Mg2ZnS2Se (Cm)

This crystal was derived from Cd2ZnS2Se (Cm; itself made from CdS by substitution) by replacing Cd by Mg.

LDA: plane-wave DFT (VASP), gave the structure
PET-MAD-S 1.6: machine-learned potential, relaxed for itself

Computing times, on virtual CPUs of a shared server
Method | k-points | One run
LDA (VASP) | 7×5×7 | 2.5 min on 1 CPU
PET-MAD-S 1.6 | n/a | under 1 s on 1 CPU
One run is the wall time to compute the 6-atom cell from scratch, at fixed geometry with those k-points, plus any analysis of its bands, orbitals and charges, which differs between methods.

The formation energy's elemental references include the S8 molecule.

Property | Method and value
Band gap (eV) | LDA gives 2.38
Formation energy (eV/atom) | LDA gives −1.201, PET-MAD-S 1.6 gives −1.378
Volume per atom (Å³) | LDA gives 21.85, PET-MAD-S 1.6 gives 22.70
Bulk modulus (GPa) | PET-MAD-S 1.6 gives 59
Harmonic-mean electron mass (m_e) | LDA gives 0.201

In LDA the gap is direct; the valence edge is mainly Se p and S p; the conduction edge is mainly S s and Zn s.

At 0 K, PET-MAD-S 1.6 finds no imaginary vibration in a supercell of 48 atoms.

The crystal is monoclinic (Cm). Its primitive cell in extended XYZ format, in Å:
6
Lattice="0 3.9331 0 -2.3717 0 5.0691 6.5664 -1.9665 0.0208" pbc="T T T"
S -0.528 1.967 1.187
S -0.072 0 4.671
Zn 0.043 0 0.063
Se 3.02 1.967 3.06
Mg 3.646 0 1.619
Mg 0.502 1.967 3.382

Zn has 3 S at 2.30 to 2.34 and 1 Se at 2.42 Å.